Magnetic moments of V3WNi2C (Fd-3m)

The starting structure is that of W4Ni2C (Fd-3m), with the W on one of its sites replaced by V.

Method
VASP relaxed the atoms and the lattice in PBE, with PBE PAW potentials (C, V_pv, Ni_pv, W_sv), a 520 eV cutoff, Gaussian smearing of 0.1 eV and 4×4×4 k-points along the computed cell's own vectors. The spins are collinear and spin–orbit coupling is left out, so no moment has an orbital part. An atom's moment is the part within a sphere round it, so the atoms' moments needn't add up to the cell's.

Computing times, on virtual CPUs of a shared server
Method | k-points | Work | Runs | Total CPU time
PBE (VASP) | 4×4×4 | 1 cell of 28 atoms, relaxed | 2 | 80 min
A total includes any relaxation, mostly from another method's geometry, and further runs for band edges, spin states, other properties or references, whose cells and meshes can differ.

The PBE formation energy is against the pure elements, each relaxed by the same method, and has no fitted corrections. In a test on known compounds, such values lay typically 0.05 eV per atom from measured enthalpies, and over 0.18 in one case of ten. It doesn't show whether the crystal is stable against other compounds.

Results
Property | Method and value
Net spin moment of the 28-atom cell | PBE gives 0.00 μB
Formation energy | PBE gives −0.227 eV/atom
Volume | PBE gives 12.07 Å³ per atom

In PBE the state given has no atom with a moment of 0.1 μB or more, and no gap or one of under 0.1 eV. Its spins started with sizes of 2.5 μB on V and 1.5 μB on Ni. The crystal was relaxed from a start with parallel spins. No antiparallel start was tried, and one might keep its moments. The relaxation kept the symmetry of the atoms and their starting spins. Any distortions of under 0.02 Å were then averaged out.

Structure
The crystal is cubic (Fd-3m). Its 28-atom cell in JSON:
{"lattice_angstrom": [[0.0, 5.5281, 5.5281], [5.5281, 0.0, 5.5281], [5.5281, 5.5281, 0.0]], "species": ["C", "C", "C", "C", "V", "V", "V", "V", "V", "V", "V", "V", "V", "V", "V", "V", "Ni", "Ni", "Ni", "Ni", "Ni", "Ni", "Ni", "Ni", "W", "W", "W", "W"], "fractional": [[0.125, 0.125, 0.125], [0.125, 0.125, 0.625], [0.625, 0.125, 0.125], [0.125, 0.625, 0.125], [0.432, 0.068, 0.068], [0.068, 0.432, 0.432], [0.068, 0.432, 0.068], [0.068, 0.068, 0.432], [0.432, 0.068, 0.432], [0.432, 0.432, 0.068], [0.182, 0.818, 0.182], [0.818, 0.182, 0.818], [0.818, 0.182, 0.182], [0.182, 0.182, 0.818], [0.182, 0.818, 0.818], [0.818, 0.818, 0.182], [0.8337, 0.8337, 0.8337], [0.8337, 0.8337, 0.4988], [0.4988, 0.8337, 0.8337], [0.8337, 0.4988, 0.8337], [0.4163, 0.4163, 0.4163], [0.4163, 0.4163, 0.7512], [0.4163, 0.7512, 0.4163], [0.7512, 0.4163, 0.4163], [0.625, 0.625, 0.625], [0.625, 0.625, 0.125], [0.125, 0.625, 0.625], [0.625, 0.125, 0.625]]}

Spin moments in μB, in the same order of atoms:
PBE: 0.00 0.00 0.00 0.00 0.00 0.00 0.00 0.00 0.00 0.00 0.00 0.00 0.00 0.00 0.00 0.00 0.00 0.00 0.00 0.00 0.00 0.00 0.00 0.00 0.00 0.00 0.00 0.00